Relaxed structures: Ga7P2As5

One point defect at a time was put into Ga7P2As5: P vacancy; Ga-on-P antisite; As vacancy (site 2 of 3). The perfect cell has 28 atoms. Its lattice was held, and the atoms relaxed.

A neutral P vacancy in Ga7P2As5 (I-4m2), 28-atom cell, relaxed in r2SCAN:
27
Lattice="3.964 -3.964 0 -3.964 -3.964 0 1.982 1.982 -19.6089" pbc="T T T"
Ga 1.681 -2.033 -19.422
Ga 5.645 -1.934 -19.422
P 2.132 -0.001 -18.273
Ga 0.563 -3.965 -17.693
Ga 0.626 -0.001 -16.539
As 0.168 -2.17 -15.69
As 4.131 -1.797 -15.69
Ga -1.831 -1.981 -14.2
Ga 2.132 -1.986 -14.199
As 2.088 -3.966 -12.74
As 2.049 -0.001 -12.745
Ga 0.06 -3.966 -11.302
Ga 0.069 -0.001 -11.268
As 0 -1.991 -9.835
As 3.961 -1.976 -9.833
Ga 1.96 -5.947 -8.38
Ga 1.957 -1.984 -8.372
As -2.072 -3.961 -6.926
As 1.895 -3.97 -6.925
Ga -0.111 -3.974 -5.469
Ga 3.854 -3.957 -5.466
As -0.192 -5.947 -4.008
As -0.158 -1.984 -4.029
Ga 1.806 -5.947 -2.6
Ga 1.763 -1.983 -2.517
P 1.708 -4.017 -1.2
P -2.256 -3.913 -1.2

A neutral P vacancy in Ga7P2As5 (I-4m2), 28-atom cell, relaxed in PBEsol:
27
Lattice="3.958 -3.958 0 -3.958 -3.958 0 1.979 1.979 -19.5659" pbc="T T T"
Ga 1.685 -2.034 -19.365
Ga 5.644 -1.926 -19.364
P 2.15 -0.001 -18.223
Ga 0.59 -3.959 -17.672
Ga 0.622 -0.002 -16.5
As 0.152 -2.191 -15.683
As 4.109 -1.77 -15.683
Ga -1.844 -1.982 -14.191
Ga 2.114 -1.98 -14.19
As 2.083 -3.961 -12.73
As 2.034 -0.001 -12.731
Ga 0.056 -3.961 -11.294
Ga 0.062 -0.001 -11.249
As -0.003 -1.991 -9.819
As 3.951 -1.97 -9.816
Ga 1.956 -5.938 -8.363
Ga 1.952 -1.981 -8.353
As -2.07 -3.954 -6.905
As 1.893 -3.965 -6.904
Ga -0.108 -3.97 -5.448
Ga 3.85 -3.949 -5.444
As -0.19 -5.937 -3.981
As -0.151 -1.981 -4.008
Ga 1.813 -5.938 -2.579
Ga 1.764 -1.98 -2.489
P 1.71 -4.011 -1.178
P -2.249 -3.907 -1.178

A neutral Ga-on-P antisite in Ga7P2As5 (I-4m2), 28-atom cell, relaxed in r2SCAN:
28
Lattice="3.964 -3.964 0 -3.964 -3.964 0 1.982 1.982 -19.6089" pbc="T T T"
Ga 1.982 -3.964 -18.27
P 1.982 0 -18.283
Ga -0.061 -3.963 -16.909
Ga 0.061 -0.001 -16.909
As 0 -1.982 -15.475
As 3.964 -1.982 -15.476
Ga 1.981 -5.921 -14.043
Ga 1.983 -2.007 -14.043
As 1.982 -3.964 -12.598
As 1.982 0 -12.649
Ga -0.012 -3.962 -11.205
Ga 0.012 -0.002 -11.205
As 0 -5.946 -9.793
As 0 -1.982 -9.786
Ga 1.978 -5.941 -8.373
Ga 1.986 -1.987 -8.373
As -1.982 -3.964 -6.962
As 1.982 -3.964 -6.953
Ga -0.002 -3.953 -5.541
Ga 0.002 -0.011 -5.541
As 0 -5.946 -4.149
As 0 -1.982 -4.105
Ga 1.96 -5.945 -2.707
Ga 2.004 -1.983 -2.707
P -1.982 -3.964 -1.383
P 1.982 -3.964 -1.381
Ga -0.001 -3.915 -0.048
Ga 0.001 -0.049 -0.048

A neutral Ga-on-P antisite in Ga7P2As5 (I-4m2), 28-atom cell, relaxed in PBEsol:
28
Lattice="3.958 -3.958 0 -3.958 -3.958 0 1.979 1.979 -19.5659" pbc="T T T"
Ga 1.979 -3.958 -18.234
P 1.979 0 -18.245
Ga -0.057 -3.956 -16.881
Ga 0.057 -0.002 -16.881
As 3.958 -1.979 -15.451
As 0 -1.979 -15.447
Ga 1.978 -5.91 -14.018
Ga 1.98 -2.006 -14.018
As 1.979 -3.958 -12.572
As 1.979 0 -12.629
Ga -0.014 -3.955 -11.183
Ga 0.014 -0.003 -11.183
As 0 -5.937 -9.774
As 0 -1.979 -9.764
Ga 1.974 -5.931 -8.353
Ga 1.984 -1.985 -8.353
As -1.979 -3.958 -6.944
As 1.979 -3.958 -6.933
Ga -0.003 -3.945 -5.523
Ga 0.003 -0.013 -5.523
As 0 -5.937 -4.136
As 0 -1.979 -4.085
Ga 1.955 -5.936 -2.692
Ga 2.003 -1.98 -2.692
P -1.979 -3.958 -1.376
P 1.979 -3.958 -1.372
Ga -0.002 -3.911 -0.047
Ga 0.002 -0.047 -0.047

A neutral As vacancy (site 2 of 3) in Ga7P2As5 (I-4m2), 28-atom cell, spin-polarized, relaxed in r2SCAN:
27
Lattice="3.964 -3.964 0 -3.964 -3.964 0 1.982 1.982 -19.6089" pbc="T T T"
P 1.992 -3.961 -18.305
P 1.994 -0.008 -18.31
Ga -0.014 -3.966 -16.942
Ga 3.957 -3.967 -16.948
As -0.082 -1.981 -15.489
As 3.886 -1.988 -15.49
Ga 1.878 -5.932 -14.027
Ga 1.879 -2 -14.031
As 1.829 -0.003 -12.597
As 1.795 -3.965 -12.55
Ga -0.234 -3.965 -11.065
Ga 3.808 -3.966 -11.149
As 3.664 -2.034 -9.64
As -0.301 -1.933 -9.64
Ga 1.648 -5.832 -8.15
Ga 1.649 -2.099 -8.151
As -1.87 -3.966 -6.953
Ga 0.59 -3.967 -6.31
Ga 0.571 -0.002 -5.124
As 0.156 -5.751 -4.278
As 0.156 -2.182 -4.279
Ga -1.846 -1.99 -2.782
Ga 2.117 -1.98 -2.781
P -1.915 -3.967 -1.415
P 2.09 -3.967 -1.423
Ga 0.064 -3.968 -0.071
Ga -3.898 -3.965 -0.043

A neutral As vacancy (site 2 of 3) in Ga7P2As5 (I-4m2), 28-atom cell, spin-polarized, relaxed in PBEsol:
27
Lattice="3.958 -3.958 0 -3.958 -3.958 0 1.979 1.979 -19.5659" pbc="T T T"
P 1.987 -3.954 -18.274
P 1.989 -0.009 -18.28
Ga -0.015 -3.959 -16.914
Ga 3.952 -3.961 -16.921
As -0.081 -1.977 -15.459
As 3.882 -1.986 -15.46
Ga 1.879 -5.919 -13.996
Ga 1.879 -2.001 -14
As 1.834 -0.003 -12.567
As 1.795 -3.959 -12.51
Ga 3.815 -3.96 -11.117
Ga -0.23 -3.96 -11.025
As 3.658 -2.033 -9.602
As -0.301 -1.929 -9.602
Ga 1.649 -5.81 -8.112
Ga 1.649 -2.11 -8.113
As -1.845 -3.96 -6.925
Ga 0.615 -3.96 -6.295
Ga 0.566 -0.002 -5.104
As 0.141 -5.72 -4.284
As 0.141 -2.201 -4.285
Ga -1.859 -1.99 -2.786
Ga 2.099 -1.973 -2.785
P -1.921 -3.96 -1.42
P 2.082 -3.961 -1.432
Ga 0.061 -3.962 -0.084
Ga -3.898 -3.959 -0.05
